Relaxed structures: In3GaSe3S

In In3GaSe3S, one Se atom in 12 (site 2 of 3) was replaced by P, Sb or I. All runs used one cell of 32 atoms, in which the atoms and the lattice relaxed.

P substituting for Se (site 2 of 3) in In3GaSe3S (P3m1), 1 in 12, spin-polarized, relaxed in PBE+D3(BJ):
{"group": "P3m1", "cell": {"a": 7.904, "c": 15.935}, "sites": [["Ga", "1a", 0, 0, 0.0805], ["Ga", "3d", 0.001, 0.5005, 0.0805], ["In", "1a", 0, 0, 0.9152], ["In", "1b", "1/3", "2/3", 0.4144], ["In", "1b", "1/3", "2/3", 0.5892], ["In", "3d", 0.0016, 0.5008, 0.9152], ["In", "3d", 0.3156, 0.1578, 0.593], ["In", "3d", 0.3341, 0.1671, 0.4176], ["P", "1a", 0, 0, 0.6716], ["S", "1c", "2/3", "1/3", 0.8461], ["S", "3d", 0.1661, 0.3322, 0.8442], ["Se", "1a", 0, 0, 0.3334], ["Se", "1c", "2/3", "1/3", 0.1481], ["Se", "3d", 0.1667, 0.3333, 0.1493], ["Se", "3d", 0.5008, 0.0015, 0.6686], ["Se", "3d", 0.5008, 0.0017, 0.3321]]}

Sb substituting for Se (site 2 of 3) in In3GaSe3S (P3m1), 1 in 12, spin-polarized, relaxed in PBE+D3(BJ):
{"group": "P3m1", "cell": {"a": 7.861, "c": 16.473}, "sites": [["Ga", "1a", 0, 0, 0.083], ["Ga", "3d", 0.5005, 0.001, 0.0821], ["In", "1a", 0, 0, 0.9237], ["In", "1b", "1/3", "2/3", 0.4138], ["In", "1b", "1/3", "2/3", 0.5835], ["In", "3d", 0.3219, 0.161, 0.5809], ["In", "3d", 0.3348, 0.1674, 0.412], ["In", "3d", 0.5007, 0.0014, 0.9224], ["S", "1c", "2/3", "1/3", 0.8511], ["S", "3d", 0.1668, 0.3335, 0.8531], ["Sb", "1a", 0, 0, 0.689], ["Se", "1a", 0, 0, 0.3307], ["Se", "1c", "2/3", "1/3", 0.1499], ["Se", "3d", 0.0019, 0.5009, 0.3303], ["Se", "3d", 0.167, 0.334, 0.1491], ["Se", "3d", 0.5017, 0.0034, 0.6619]]}

I substituting for Se (site 2 of 3) in In3GaSe3S (P3m1), 1 in 12, spin-polarized, relaxed in PBE+D3(BJ):
{"group": "P3m1", "cell": {"a": 7.9, "c": 16.446}, "sites": [["Ga", "1a", 0, 0, 0.0828], ["Ga", "3d", 0.5004, 0.0008, 0.0821], ["I", "1a", 0, 0, 0.6707], ["In", "1a", 0, 0, 0.923], ["In", "1b", "1/3", "2/3", 0.4154], ["In", "1b", "1/3", "2/3", 0.5854], ["In", "3d", 0.3305, 0.1653, 0.411], ["In", "3d", 0.3765, 0.1883, 0.5787], ["In", "3d", 0.5006, 0.0011, 0.922], ["S", "1c", "2/3", "1/3", 0.8511], ["S", "3d", 0.1666, 0.3332, 0.8527], ["Se", "1a", 0, 0, 0.3281], ["Se", "1c", "2/3", "1/3", 0.1494], ["Se", "3d", 0.0023, 0.5012, 0.3327], ["Se", "3d", 0.0056, 0.5028, 0.6702], ["Se", "3d", 0.167, 0.3341, 0.1485]]}
